Relaxed structures: CaMgSi

One point defect at a time was put into CaMgSi: Si vacancy; Mg-on-Si antisite; Mg-on-Ca antisite. The perfect cell has 24 atoms. Its lattice was held, and the atoms relaxed.

CaMgSi (Pnma), relaxed in PBEsol (VASP):
{"group": "Pnma", "cell": {"a": 7.391, "b": 4.406, "c": 8.226}, "sites": [["Ca", "4c", 0.0187, 0.25, 0.8185], ["Mg", "4c", 0.1452, 0.25, 0.4363], ["Si", "4c", 0.2302, 0.75, 0.6154]]}

A neutral Si vacancy in CaMgSi (Pnma), 24-atom cell, relaxed in PBEsol (VASP):
23
Lattice="-7.3908 4.4061 0 7.3908 4.4061 0 0 -4.4061 -8.2262" pbc="T T T"
Mg -4.764 -1.13 -7.672
Mg 2.627 -1.073 -7.672
Si -1.978 -1.096 -7.299
Si -1.978 3.299 -7.299
Ca 0.164 -3.305 -6.758
Ca 0.145 1.102 -6.736
Ca -3.575 1.102 -5.558
Ca 3.849 1.102 -5.597
Si 1.695 -1.094 -5.05
Si 1.695 3.297 -5.05
Mg -1.075 -1.104 -4.654
Mg -1.075 3.307 -4.654
Mg 1.078 1.102 -3.598
Mg 1.091 5.508 -3.586
Si -1.744 1.102 -3.151
Si -1.667 5.508 -3.14
Ca 3.574 3.237 -2.641
Ca -3.817 3.372 -2.641
Ca -0.187 3.231 -1.527
Ca -0.187 7.784 -1.527
Si 1.994 1.102 -0.949
Mg -2.628 5.508 -0.511
Mg 4.77 5.508 -0.495

A neutral Mg-on-Si antisite in CaMgSi (Pnma), 24-atom cell, relaxed in PBEsol (VASP):
24
Lattice="-7.3908 4.4061 0 7.3908 4.4061 0 0 -4.4061 -8.2262" pbc="T T T"
Mg 2.656 -1.198 -7.638
Mg -4.734 -1.005 -7.638
Si -1.979 -1.085 -7.268
Si -1.979 3.288 -7.268
Ca 0.154 -3.305 -6.746
Ca 0.101 1.102 -6.658
Ca 3.807 1.102 -5.662
Ca -3.565 1.102 -5.513
Si 1.684 -1.095 -5.057
Si 1.684 3.298 -5.057
Mg -1.095 -1.112 -4.652
Mg -1.095 3.315 -4.652
Mg 1.017 5.508 -3.67
Mg 1.092 1.102 -3.595
Si -1.722 5.508 -3.177
Si -1.734 1.102 -3.146
Ca 3.585 3.21 -2.652
Ca -3.806 3.399 -2.652
Ca -0.188 3.227 -1.537
Ca -0.188 7.788 -1.537
Si 1.993 1.102 -0.964
Mg 2.006 5.508 -0.991
Mg -2.578 5.508 -0.506
Mg 4.883 5.508 -0.48

A neutral Mg-on-Ca antisite in CaMgSi (Pnma), 24-atom cell, relaxed in PBEsol (VASP):
24
Lattice="-7.3908 4.4061 0 7.3908 4.4061 0 0 -4.4061 -8.2262" pbc="T T T"
Mg -4.777 -1.115 -7.68
Mg 2.614 -1.088 -7.68
Si -1.967 -1.127 -7.262
Si -1.967 3.33 -7.262
Mg 0.199 -3.305 -6.884
Ca 0.139 1.102 -6.719
Ca -3.557 1.102 -5.599
Ca 3.853 1.102 -5.604
Si 1.698 -1.11 -5.065
Si 1.698 3.313 -5.065
Mg -1.059 -1.161 -4.661
Mg -1.059 3.364 -4.661
Mg 1.055 1.102 -3.587
Mg 1.028 5.508 -3.637
Si -1.698 1.102 -3.173
Si -1.745 5.508 -3.12
Ca -3.845 3.279 -2.611
Ca 3.546 3.33 -2.611
Ca -0.147 3.298 -1.481
Ca -0.147 7.718 -1.481
Si 1.97 1.102 -0.9
Si 1.98 5.508 -0.946
Mg -2.604 5.508 -0.506
Mg 4.792 5.508 -0.517
